Crystal record: SrYCo4O7 (C2)

The starting structure is that of BaHoFe4O7 (I-4), with Fe replaced by Co, Ba replaced by Sr, and Ho replaced by Y.

Method
VASP relaxed the atoms and the lattice in PBE+U, with PBE PAW potentials (O, Co, Sr_sv, Y_sv), a 520 eV cutoff, Gaussian smearing of 0.05 eV, U = 3.32 eV on Co d and 4×4×3 k-points along the computed cell's own vectors. r2SCAN was run once at that geometry, with no U, from the same starting spins. The spins are collinear and spin–orbit coupling is left out, so no moment has an orbital part. An atom's moment is the part within a sphere round it, so the atoms' moments needn't add up to the cell's. In a test, such moments on V to Ni lay typically 0.2 to 0.4 μB from measured ordered moments. In a test, a search of spin orders like the one below ended with antiparallel spins for three in four known antiferromagnets, and with parallel ones for seven in eight ferromagnets.

Computing times, on virtual CPUs of a shared Intel Xeon server
Method | k-points | Work | Runs | Total CPU time
PBE+U (VASP) | 4×4×3 | 1 cell of 26 atoms, relaxed | 20 | 20 h
r2SCAN (VASP) | 4×4×3 | 1 cell of 26 atoms, fixed geometry | 1 | 1.9 h
A total includes any relaxation, mostly from another method's geometry, and further runs for band edges, spin states, other properties or references, whose cells and meshes can differ.

A machine-learned potential finds that the relaxed structure, once disturbed, distorts and gains about 6 meV per atom or more. The relaxed crystal lies within 0.1 Å of the higher symmetry I-4. In a test of crystals so near a higher symmetry, about one in twenty had stopped over 1 meV per atom short of its minimum. The PBE+U formation energy is against the pure elements, each relaxed by the same method but with no U on Co. It includes the fitted corrections of Wang et al. (2021) that the Materials Project uses: −0.687 eV for each O and −1.638 eV for each Co. In a test on known compounds, such values lay typically 0.05 eV per atom from measured enthalpies, and over 0.18 in one case of ten. It doesn't show whether the crystal is stable against other compounds.

Results
Net spin moment of the 26-atom cell: PBE+U gives 0.00 μB, r2SCAN gives 0.01 μB
Formation energy: PBE+U gives −2.095 eV/atom
Volume: PBE+U gives 13.34 Å³ per atom

In PBE+U the state given has antiparallel spins that cancel, and a gap at the computed k-points. Its spins started with sizes of 4 μB on Co. The cell was doubled to hold this order. The crystal was first relaxed from a start with parallel spins, and two other patterns of signs were then tried at that geometry. The lower lay 81 meV per atom of Co below the first state, so it was relaxed in its turn and is the one given. The first had parallel spins, with a net moment of 26.00 μB for this cell. An order that wasn't tried may lie lower. The relaxation kept the symmetry of the atoms and their starting spins. Any distortions of under 0.02 Å were then averaged out. The crystal started in the space group I-4 and ended in C2. That change may belong to this one state at 0 K, and need not be seen in a sample.

Structure
The crystal is monoclinic (C2). Its 26-atom cell in extended XYZ format, in Å:
26
Lattice="-3.1002 3.1256 -4.4883 3.1002 -3.1256 -4.4883 -6.1812 -6.232 0" pbc="T T T"
O -4.998 -1.911 -4.187
O -7.374 -4.311 -4.187
O -1.906 -7.425 -4.74
O -4.266 -5.048 -4.74
O 0 0 -2.302
O 0 0 -6.718
O -3.086 -6.237 -2.267
O 1.192 -1.92 -4.187
O -1.183 -4.321 -4.187
O -1.916 -1.184 -4.74
O -4.275 1.193 -4.74
O -3.091 -3.116 -6.79
O -3.091 -3.116 -2.23
O -3.095 0.005 -2.267
Co -6.014 -4.691 -5.566
Co -3.258 -4.657 -1.077
Co -4.641 -6.401 -3.433
Co -1.531 -6.072 -3.433
Co -2.924 -1.575 -1.077
Co -0.167 -1.541 -5.566
Co -4.651 -0.16 -3.433
Co -1.54 0.169 -3.433
Sr -6.186 -3.111 -2.246
Sr 0.005 -3.121 -2.246
Y 0 0 -8.963
Y -3.091 -3.116 -4.475

Spin moments in μB, in the same order of atoms:
PBE+U: 0.15 0.15 −0.05 −0.05 0.00 0.00 −0.11 −0.15 −0.15 0.05 0.05 0.00 0.00 0.11 2.58 2.58 −2.77 −2.77 −2.58 −2.58 2.77 2.77 0.00 0.00 0.00 0.00
r2SCAN: 0.19 0.19 −0.02 −0.02 0.00 0.00 −0.06 −0.19 −0.19 0.02 0.02 0.00 0.00 0.06 2.56 2.56 −2.67 −2.67 −2.56 −2.56 2.67 2.67 0.00 0.00 0.00 0.00